C2ZnN2Se2 (P21/c)

C2ZnN2Se2 was derived from C2HgN2Se2 (P21/c) by replacing Hg by Zn.

We optimised the atoms and lattice with plane-wave r2SCAN+D3(BJ) in our DFT code, keeping the symmetry. We then ran the hybrid HSE06+D3(BJ) (our DFT code) on the result. For comparison we relaxed it with rVV10 (our DFT code).

Computing times, on virtual CPUs of a shared AMD EPYC server
Method | k-points | One run
r2SCAN+D3(BJ) (our DFT code) | 5×8×3 | 92 s on 1 CPU
r2SCAN+D3(BJ) (VASP) | 5×8×3 | not given
rVV10 (our DFT code) | 5×8×3 | 76 s on 1 CPU
r2SCAN+D3(BJ)-ATM (our DFT code) | 5×8×3 | 65 s on 2 CPUs
HSE06+D3(BJ) (our DFT code) | 5×8×3 | 69 s on 6 CPUs
One run is the wall time to compute the 14-atom cell from scratch, at fixed geometry with those k-points, plus any analysis of its bands, orbitals and charges, which differs between methods.

A machine-learned potential finds that this structure, once disturbed, distorts and gains at least 82 meV per atom. The formation energy's elemental references include diamond-cubic C.

{"space_group": "P21/c (No. 14)", "abc_angstrom": [5.481, 3.904, 12.6], "angles": [90, 92.85, 90], "sites": [["C", "4e", 0.5016, 0.2912, 0.3918], ["N", "4e", 0.3073, 0.9056, 0.0837], ["Se", "4e", 0.2009, 0.148, 0.3535], ["Zn", "2a", 0, 0, 0]]}

Property | r2SCAN+D3(BJ) | HSE06+D3(BJ) | rVV10
Band gap (eV) | 2.87 | 3.52 | 2.51
Formation energy (eV/atom) | 0.203 | n/a | 0.211
Volume per atom (Å³) | 19.23 | n/a | 19.46
Harmonic-mean electron mass (m_e) | 1.130 | 1.043 | 1.117
Harmonic-mean hole mass (m_e) | 1.60 | 1.60 | n/a

In r2SCAN+D3(BJ) the gap is indirect; the valence edge is mainly Se p; the conduction edge is mainly C p, Zn p and N p.

At 0 K, rVV10 finds almost no stiffness against one strain. In r2SCAN+D3(BJ) it is unstable against its elements.